Relaxed structures: TiWC

In TiWC, every Ti atom was replaced by Zr or Ta. Each began in the structure of TiWC, and the atoms and the lattice relaxed within its symmetry.

ZrWC (P3m1), held on the lattice of TiWC, relaxed in PBEsol (our DFT code):
{"group": "P3m1", "cell": {"a": 2.982, "c": 4.791}, "sites": [["C", "1a", 0, 0, 0.0131], ["W", "1b", "1/3", "2/3", 0.2517], ["Zr", "1c", "2/3", "1/3", 0.7352]]}

ZrWC (P3m1), held on the lattice of TiWC, relaxed in PBE (GPAW):
{"group": "P3m1", "cell": {"a": 3.008, "c": 4.833}, "sites": [["C", "1a", 0, 0, 0.0126], ["W", "1b", "1/3", "2/3", 0.2515], ["Zr", "1c", "2/3", "1/3", 0.736]]}

ZrWC (P3m1), held on the lattice of TiWC, relaxed in r2SCAN (our DFT code):
{"group": "P3m1", "cell": {"a": 2.998, "c": 4.817}, "sites": [["C", "1a", 0, 0, 0.0135], ["W", "1b", "1/3", "2/3", 0.2518], ["Zr", "1c", "2/3", "1/3", 0.7347]]}
